Computed properties of MnZnO2 (I41/amd)

This crystal was derived from MnFeO2 (I41/amd; itself made from FeO by substitution) by replacing Fe by Zn.

How was it computed?
We optimised the atoms and lattice with plane-wave PBE in GPAW, keeping the symmetry. For comparison we relaxed it with the machine-learned potential MACE-MPA-0.

Computing times, on virtual CPUs of a shared server
Method | k-points | One run
PBE (GPAW) | 11×11×11 | 4.8 min on 8 CPUs
r2SCAN+rVV10 (VASP) | 11×11×11 | not given
MACE-MPA-0 | n/a | under 1 s on 1 CPU
One run is the wall time to compute the 8-atom cell from scratch, at fixed geometry with those k-points, plus any analysis of its bands, orbitals and charges, which differs between methods.

The density of states is a broadened average over interpolated bands, and can be 20% or more from the value at the Fermi level itself. PBE often misses the gap of magnetic compounds like this one. The formation energy's elemental references include antiferromagnetic fcc Mn. The spins were started parallel, and another order may lie lower.

What does the calculation predict?
Formation energy (eV/atom): PBE gives −1.205
Spin moment per atom (μB): PBE gives 1.24
Volume per atom (Å³): PBE gives 10.75, MACE-MPA-0 gives 10.95
Bulk modulus (GPa): MACE-MPA-0 gives 170
Density of states at E_F (states/eV per atom): PBE gives 0.08

It has no band gap in PBE, and the states at the Fermi level are mainly Mn d and O p. Local-orbital PBEsol in the program SIESTA disagrees on the formation energy, giving −1.528 eV/atom.

What is known of its stability?
At 0 K, MACE-MPA-0 finds no imaginary vibration in a supercell of 64 atoms.

Where are the atoms?
The crystal is tetragonal, I41/amd (No. 141, origin choice 1), with a = 4.403 Å, c = 8.876 Å. Its sites are O 8e (0, 0, 0.256); Mn 4a (0, 0, 0); Zn 4b (0, 0, 1/2).